Crystal record: LuIBr (P21/m)

This crystal was derived from ScIBr (P21/m) by replacing Sc by La, then replacing La by Lu.

Method
The geometry is from rVV10 (our DFT code, 420 eV cutoff) under symmetry constraints. Values from the hybrid HSE06+D3(BJ) (our DFT code) follow a separate relaxation.

Computing times, on virtual CPUs of a shared AMD EPYC server
Method | k-points | One run
rVV10 (our DFT code) | 5×9×5 | 79 s on 1 CPU
TM (VASP) | 5×9×5 | not given
HISS (our DFT code) | 3×5×3 | 3.2 min on 2 CPUs
HSE06+D3(BJ) (our DFT code) | 4×7×4 | 1.8 min on 16 CPUs
One run is the wall time to compute the 6-atom cell from scratch, at fixed geometry with those k-points, plus any analysis of its bands, orbitals and charges, which differs between methods.

The formation energy's elemental references include the Br2 molecule and the I2 molecule. HSE06+D3(BJ) (our DFT code): In tests on layered crystals, this functional made a layer's own lattice about 1% too small, and put the layers about 3% too close. HSE06+D3(BJ) tends to make a metal's bands too wide and its moments too large, so a GGA is often nearer to measurement. The density of states is a broadened average over interpolated bands, and can be 20% or more from the value at the Fermi level itself. The geometry comes from the rVV10 functional, which tends to make lattice constants too large, by up to about 3%.

Structure
The crystal is monoclinic (P21/m). Its primitive cell in extended XYZ format, in Å:
6
Lattice="-0.2578 0 6.9501 0 -3.9516 0 6.8447 0 0.1955" pbc="T T T"
Lu 1.642 -0.988 6.967
Lu 4.945 -2.964 0.179
Br 3.942 -0.988 1.971
Br 2.645 -2.964 5.175
I 6.064 -0.988 5.279
I 0.523 -2.964 1.866

Properties
Property | Method and value
Formation energy (eV/atom) | rVV10 gives −1.529, HSE06+D3(BJ) gives −1.693
Volume per atom (Å³) | rVV10 gives 31.36, HSE06+D3(BJ) gives 29.24
Density of states at E_F (states/eV per atom) | rVV10 gives 0.67, HSE06+D3(BJ) gives 0.42

It has no band gap in rVV10, and the states at the Fermi level are mainly Lu d. It has none in HSE06+D3(BJ) either. Local-orbital rev-vdW-DF2 in the program CP2K has no result, as its relaxation didn't settle in 14 steps.